Relaxed structures: Hf3RhAu2Al3

Films of Hf3RhAu2Al3 with (10-10) faces were cut to different thicknesses. Each has the bulk's composition, and bare surfaces. Indices refer to the conventional cell of the ordered crystal (P-62m). The in-plane lattice was held at the bulk's, and all atoms relaxed.

Hf3RhAu2Al3 (P-62m), relaxed in PBEsol (VASP):
{"group": "P-62m", "cell": {"a": 6.666, "c": 4.064}, "sites": [["Al", "3g", 0, 0.2408, 0.5], ["Au", "2d", "1/3", "2/3", 0.5], ["Hf", "3f", 0, 0.5895, 0], ["Rh", "1a", 0, 0, 0]]}

The (10-10) surface of Hf3RhAu2Al3 (P-62m), 5.8 Å film, relaxed in r2SCAN (VASP):
9
Lattice="6.6835 0 0 0 4.0932 0 0 0 17.7442" pbc="T T F"
Hf 1.976 0 6.698
Au 0.028 2.047 7.067
Al 4.147 2.047 7.375
Rh 3.285 0 8.872
Hf 5.979 0 8.872
Al 1.825 2.047 8.872
Al 4.147 2.047 10.369
Au 0.028 2.047 10.678
Hf 1.976 0 11.046

The (10-10) surface of Hf3RhAu2Al3 (P-62m), 5.8 Å film, relaxed in PBEsol (VASP):
9
Lattice="6.6656 0 0 0 4.0645 0 0 0 17.7442" pbc="T T F"
Hf 1.962 0 6.708
Au 0.027 2.032 7.058
Al 4.137 2.032 7.364
Rh 3.285 0 8.872
Hf 5.982 0 8.872
Al 1.81 2.032 8.872
Al 4.137 2.032 10.38
Au 0.027 2.032 10.686
Hf 1.962 0 11.037

The (10-10) surface of Hf3RhAu2Al3 (P-62m), 11.5 Å film, relaxed in r2SCAN (VASP):
18
Lattice="6.6835 0 0 0 4.0932 0 0 0 23.5188" pbc="T T F"
Hf 2.083 0 6.735
Au 0.056 2.047 7.032
Al 4.156 2.047 7.395
Hf 6.018 0 8.838
Rh 3.299 0 8.922
Al 1.767 2.047 8.951
Al 4.123 2.047 10.275
Au 6.646 2.047 10.754
Hf 1.927 0 11.296
Hf 5.269 0 12.223
Au 3.304 2.047 12.765
Al 0.782 2.047 13.244
Rh 6.64 0 14.596
Al 5.109 2.047 14.568
Hf 2.676 0 14.681
Al 0.814 2.047 16.124
Au 3.398 2.047 16.486
Hf 5.425 0 16.784

The (10-10) surface of Hf3RhAu2Al3 (P-62m), 11.5 Å film, relaxed in PBEsol (VASP):
18
Lattice="6.6656 0 0 0 4.0645 0 0 0 23.5188" pbc="T T F"
Hf 2.064 0 6.746
Au 0.053 2.032 7.033
Al 4.147 2.032 7.392
Hf 6.009 0 8.841
Rh 3.294 0 8.921
Al 1.753 2.032 8.959
Al 4.114 2.032 10.278
Au 6.628 2.032 10.763
Hf 1.932 0 11.294
Hf 5.264 0 12.225
Au 3.296 2.032 12.755
Al 0.782 2.032 13.241
Rh 6.627 0 14.598
Al 5.086 2.032 14.56
Hf 2.676 0 14.678
Al 0.814 2.032 16.127
Au 3.386 2.032 16.486
Hf 5.397 0 16.773

The (10-10) surface of Hf3RhAu2Al3 (P-62m), 17.3 Å film, relaxed in r2SCAN (VASP):
27
Lattice="6.6835 0 0 0 4.0932 0 0 0 29.2934" pbc="T T F"
Hf 2.1 0 6.737
Au 0.068 2.047 7.03
Al 4.169 2.047 7.394
Hf 6.041 0 8.842
Rh 3.306 0 8.923
Al 1.778 2.047 8.952
Al 4.149 2.047 10.263
Au 6.661 2.047 10.765
Hf 1.928 0 11.293
Hf 5.285 0 12.261
Au 3.313 2.047 12.742
Al 0.76 2.047 13.249
Hf 2.714 0 14.647
Rh 6.67 0 14.647
Al 5.066 2.047 14.647
Al 0.76 2.047 16.044
Au 3.313 2.047 16.551
Hf 5.285 0 17.032
Hf 1.928 0 18.001
Au 6.661 2.047 18.528
Al 4.149 2.047 19.03
Al 1.778 2.047 20.341
Rh 3.306 0 20.371
Hf 6.041 0 20.451
Al 4.169 2.047 21.9
Au 0.068 2.047 22.263
Hf 2.1 0 22.556

The (10-10) surface of Hf3RhAu2Al3 (P-62m), 17.3 Å film, relaxed in PBEsol (VASP):
27
Lattice="6.6656 0 0 0 4.0645 0 0 0 29.2934" pbc="T T F"
Hf 2.078 0 6.757
Au 0.062 2.032 7.041
Al 4.159 2.032 7.402
Rh 3.299 0 8.93
Hf 6.028 0 8.852
Al 1.761 2.032 8.969
Al 4.139 2.032 10.277
Au 6.642 2.032 10.784
Hf 1.929 0 11.297
Hf 5.279 0 12.269
Au 3.308 2.032 12.744
Al 0.766 2.032 13.25
Hf 2.71 0 14.647
Rh 6.657 0 14.647
Al 5.049 2.032 14.647
Al 0.766 2.032 16.044
Au 3.308 2.032 16.549
Hf 5.279 0 17.024
Hf 1.929 0 17.997
Au 6.642 2.032 18.51
Al 4.139 2.032 19.016
Al 1.761 2.032 20.324
Rh 3.299 0 20.363
Hf 6.028 0 20.441
Al 4.159 2.032 21.892
Au 0.062 2.032 22.253
Hf 2.078 0 22.536
